Crystal record: CsCdAs3O6 (R3)

CsCdAs3O6 was derived from CsCdN3O6 (R3) by replacing N by As.

How was it computed?
Structure relaxed by PBEsol in the program VASP. Also run on that structure: G0W0@PBE (VASP) and mBJ (VASP). Relaxed separately: the machine-learned potential MACE-MPA-0+D3(BJ).

Computing times, on virtual CPUs of a shared AMD EPYC server
Method | k-points | One run
PBEsol (VASP) | 4×4×4 | not given
mBJ (VASP) | 4×4×4 | not given
PBE0@PBE (GPAW) | 3×3×3 | 2 min on 4 CPUs
G0W0@PBE (VASP) | 2×2×2 | not given
MACE-MPA-0+D3(BJ) | n/a | under 1 s on 1 CPU
One run is the wall time to compute the 11-atom cell from scratch, at fixed geometry with those k-points, plus any analysis of its bands, orbitals and charges, which differs between methods.

An atom moved by 0.9 Å as the cell relaxed, so its bonds may not be those that it was built with. The cell's proportions changed by 48% as it relaxed. The G0W0@PBE k-mesh misses a band edge, which was reached by a step of 0.44 eV along the PBEsol bands.

Where are the atoms?
The crystal is trigonal, R3 (No. 146, hexagonal axes), with a = 9.737 Å, c = 7.995 Å. Its sites are As 9b (0.3790, 0.1236, 0.176); O 9b (0.0466, 0.3520, 0.320), 9b (0.2173, 0.1470, 0.158); Cd 3a (0, 0, 0.009); Cs 3a (0, 0, 0.459). As has 3 O at 1.71 to 1.85 Å.

What does the calculation predict?
Band gap (eV): PBEsol gives 2.49, G0W0@PBE gives 4.23, mBJ gives 4.08
Formation energy (eV/atom): PBEsol gives −1.306, MACE-MPA-0+D3(BJ) gives −1.407
Volume per atom (Å³): PBEsol gives 19.89, MACE-MPA-0+D3(BJ) gives 20.34
Mean static permittivity: PBEsol gives 8.7
Bulk modulus (GPa): PBEsol gives 26, MACE-MPA-0+D3(BJ) gives 21
Harmonic-mean electron mass (m_e): PBEsol gives 0.887, mBJ gives 1.009
Mean electronic permittivity: PBEsol gives 3.74
Shear modulus (GPa): PBEsol gives 12, MACE-MPA-0+D3(BJ) gives 6

In PBEsol the gap is indirect; the valence edge is mainly O p.

What is known of its stability?
At 0 K, PBEsol finds no imaginary vibration at the zone centre.